Relaxed structures: Ta4Pt4S11ClSe4

A second Cl atom was put on S sites at different distances from the first, in Cl-doped TaPtS3Se. All runs used one cell of 24 atoms, in which the atoms and the lattice relaxed.

Ta4Pt4S11ClSe4 (P3m1), relaxed in PBE+D3(BJ) (VASP):
{"group": "P3m1", "cell": {"a": 6.953, "c": 11.037}, "sites": [["Cl", "1a", 0, 0, 0.8706], ["Pt", "1c", "2/3", "1/3", 0.9992], ["Pt", "3d", 0.1708, 0.3416, 0.0027], ["S", "1b", "1/3", "2/3", 0.117], ["S", "1b", "1/3", "2/3", 0.6397], ["S", "3d", 0.0009, 0.5005, 0.8846], ["S", "3d", 0.3342, 0.1671, 0.1151], ["S", "3d", 0.335, 0.1675, 0.6391], ["Se", "1a", 0, 0, 0.3558], ["Se", "3d", 0.0019, 0.5009, 0.3554], ["Ta", "1c", "2/3", "1/3", 0.5045], ["Ta", "3d", 0.1661, 0.3321, 0.5074]]}

Ta4Pt4S11ClSe4 (P3m1), relaxed in optB88-vdW (CP2K):
{"group": "P3m1", "cell": {"a": 7.044, "c": 11.543}, "sites": [["Cl", "1a", 0, 0, 0.8714], ["Pt", "1c", "2/3", "1/3", 0.9967], ["Pt", "3d", 0.1712, 0.3424, 0.0002], ["S", "1b", "1/3", "2/3", 0.1128], ["S", "1b", "1/3", "2/3", 0.635], ["S", "3d", 0.0011, 0.5006, 0.8855], ["S", "3d", 0.3343, 0.1671, 0.1096], ["S", "3d", 0.3344, 0.1672, 0.6345], ["Se", "1a", 0, 0, 0.3649], ["Se", "3d", 0.0013, 0.5007, 0.3647], ["Ta", "1c", "2/3", "1/3", 0.5073], ["Ta", "3d", 0.1662, 0.3325, 0.5096]]}

Ta2Pt2S5ClSe2 (Cm), close pair, relaxed in PBE+D3(BJ) (VASP) (doubtful: the cells may differ in a second way, such as a distortion that only some of them made, so their differences needn't come from the stated change):
{"group": "Cm", "cell": {"a": 12.119, "b": 7.008, "c": 10.898, "beta": 90.23}, "sites": [["Cl", "2a", 0.334, 0.5, 0.6206], ["Cl", "2a", 0.4978, 0.5, 0.8723], ["Pt", "2a", 0.1665, 0.5, 0.0021], ["Pt", "2a", 0.1696, 0, 0.0006], ["Pt", "4b", 0.4146, 0.2449, 0.0052], ["S", "2a", 0.3309, 0, 0.116], ["S", "2a", 0.3316, 0, 0.6465], ["S", "2a", 0.3331, 0.5, 0.1181], ["S", "2a", 0.4989, 0, 0.8872], ["S", "4b", 0.0849, 0.2475, 0.1166], ["S", "4b", 0.0855, 0.2485, 0.6451], ["S", "4b", 0.2501, 0.252, 0.8853], ["Se", "2a", 0.4974, 0.5, 0.364], ["Se", "2a", 0.4998, 0, 0.3306], ["Se", "4b", 0.2513, 0.2519, 0.3622], ["Ta", "2a", 0.1415, 0.5, 0.5012], ["Ta", "2a", 0.1664, 0, 0.5047], ["Ta", "4b", 0.4297, 0.2091, 0.5036]]}

Ta2Pt2S5ClSe2 (Cm), close pair, relaxed in optB88-vdW (CP2K) (doubtful: the cells may differ in a second way, such as a distortion that only some of them made, so their differences needn't come from the stated change):
{"group": "Cm", "cell": {"a": 12.267, "b": 7.091, "c": 11.416, "beta": 90.33}, "sites": [["Cl", "2a", 0.1656, 0, 0.3794], ["Cl", "2a", 0.4996, 0.5, 0.1281], ["Pt", "2a", 0.3304, 0.5, 0.0021], ["Pt", "2a", 0.3333, 0, 0.0012], ["Pt", "4b", 0.0855, 0.2562, 0.9977], ["S", "2a", 0.0014, 0.5, 0.1125], ["S", "2a", 0.1664, 0, 0.8882], ["S", "2a", 0.1696, 0.5, 0.3574], ["S", "2a", 0.1705, 0.5, 0.888], ["S", "4b", 0.2499, 0.2484, 0.1143], ["S", "4b", 0.4144, 0.2524, 0.3602], ["S", "4b", 0.4151, 0.2518, 0.8893], ["Se", "2a", 0.003, 0, 0.6269], ["Se", "2a", 0.4988, 0, 0.6597], ["Se", "4b", 0.2487, 0.2485, 0.6289], ["Ta", "2a", 0.3344, 0.5, 0.4953], ["Ta", "2a", 0.3581, 0, 0.4955], ["Ta", "4b", 0.0709, 0.2936, 0.4926]]}

Ta2Pt2S5ClSe2 (P3m1), far pair, relaxed in PBE+D3(BJ) (VASP) (doubtful: the cells may differ in a second way, such as a distortion that only some of them made, so their differences needn't come from the stated change):
{"group": "P3m1", "cell": {"a": 7.006, "c": 10.914}, "sites": [["Cl", "1a", 0, 0, 0.8757], ["Cl", "1b", "1/3", "2/3", 0.6215], ["Pt", "1c", "2/3", "1/3", 0.9979], ["Pt", "3d", 0.1706, 0.3411, 0.005], ["S", "1b", "1/3", "2/3", 0.1168], ["S", "3d", 0.0033, 0.5017, 0.8852], ["S", "3d", 0.3389, 0.1694, 0.1164], ["S", "3d", 0.3394, 0.1697, 0.6447], ["Se", "1a", 0, 0, 0.3319], ["Se", "3d", 0.0052, 0.5026, 0.3627], ["Ta", "1c", "2/3", "1/3", 0.503], ["Ta", "3d", 0.1404, 0.2807, 0.5037]]}

Ta2Pt2S5ClSe2 (P3m1), far pair, relaxed in optB88-vdW (CP2K) (doubtful: the cells may differ in a second way, such as a distortion that only some of them made, so their differences needn't come from the stated change):
{"group": "P3m1", "cell": {"a": 7.09, "c": 11.422}, "sites": [["Cl", "1a", 0, 0, 0.8751], ["Cl", "1b", "1/3", "2/3", 0.6208], ["Pt", "1c", "2/3", "1/3", 0.9959], ["Pt", "3d", 0.171, 0.342, 0.0018], ["S", "1b", "1/3", "2/3", 0.1127], ["S", "3d", 0.0029, 0.5014, 0.8856], ["S", "3d", 0.3379, 0.169, 0.1106], ["S", "3d", 0.34, 0.17, 0.6403], ["Se", "1a", 0, 0, 0.341], ["Se", "3d", 0.0048, 0.5024, 0.3717], ["Ta", "1c", "2/3", "1/3", 0.5035], ["Ta", "3d", 0.1396, 0.2791, 0.507]]}

TaPtS3Se (P3m1), relaxed in optB88-vdW (CP2K):
{"group": "P3m1", "cell": {"a": 3.522, "c": 11.5}, "sites": [["Pt", "1b", "1/3", "2/3", 0.9952], ["S", "1a", 0, 0, 0.8832], ["S", "1c", "2/3", "1/3", 0.1074], ["S", "1c", "2/3", "1/3", 0.6371], ["Se", "1a", 0, 0, 0.3661], ["Ta", "1b", "1/3", "2/3", 0.5109]]}
